Crystal record: Ag2LiSbSe4 (I-42m)

Ag2LiSbSe4 was modelled from Ag2CuSbTe4 (I-42m) by replacing Cu by Li, then replacing Te by Se.

How was it computed?
PBEsol: plane-wave DFT (VASP), gave the structure
HSE06: hybrid DFT (VASP), relaxed for itself
PET-OMAD-S+D3(BJ): machine-learned potential, relaxed for itself
r2SCAN: meta-GGA DFT (GPAW), relaxed for itself

Computing times, on virtual CPUs of a shared Intel Xeon server
Method | k-points | One run
PBEsol (VASP) | 5×5×5 | not given
r2SCAN (GPAW) | 5×5×5 | 3 min on 4 CPUs
rMS-RPBEl (VASP) | 5×5×5 | not given
HSEsol (VASP) | 3×3×3 | not given
HSE06 (VASP) | 3×3×3 | not given
PET-OMAD-S+D3(BJ) | n/a | under 1 s on 1 CPU
One run is the wall time to compute the 8-atom cell from scratch, at fixed geometry with those k-points, plus any analysis of its bands, orbitals and charges, which differs between methods. Semilocal runs correct the energies, forces and stresses of HSEsol (VASP) and HSE06 (VASP) for a coarse k-mesh, and a single run's time leaves them out.

Spin-orbit coupling is left out of the properties listed below, though the crystal holds Sb. The HSE06 k-mesh is coarse, which can put its gap about 0.1 eV off.

Where are the atoms?
The crystal is tetragonal (I-42m). Its primitive cell in POSCAR format:
Ag2LiSbSe4
1.0
-3.0003 3.0003 5.8643
3.0003 -3.0003 5.8643
3.0003 3.0003 -5.8643
Li Ag Sb Se
1 2 1 4
Direct
0 0 0
0.25 0.75 0.5
0.75 0.25 0.5
0.5 0.5 0
0.869 0.3791 0
0.6209 0.6209 0.4899
0.3791 0.869 0
0.131 0.131 0.5101

Li has 4 Se at 2.61 Å; Ag has 4 Se at 2.59 Å; Sb has 4 Se at 2.54 Å.

What does the calculation predict?
Property | PBEsol | HSE06 | PET-OMAD-S+D3(BJ) | r2SCAN
Band gap (eV) | 0.00 | 1.13 | n/a | 0.43
Formation energy (eV/atom) | −0.279 | −0.428 | −0.199 | n/a
Volume per atom (Å³) | 26.39 | 27.38 | 25.05 | 27.25
Bulk modulus (GPa) | 39 | n/a | 41 | 36
Harmonic-mean electron mass (m_e) | n/a | 0.185 | n/a | n/a
Harmonic-mean hole mass (m_e) | n/a | 0.37 | n/a | n/a

It has no band gap in PBEsol.

What is known of its stability?
At 0 K, PBEsol finds no imaginary vibration at the zone centre, though local-orbital WC in the program SIESTA finds a vibration that is very soft or unstable.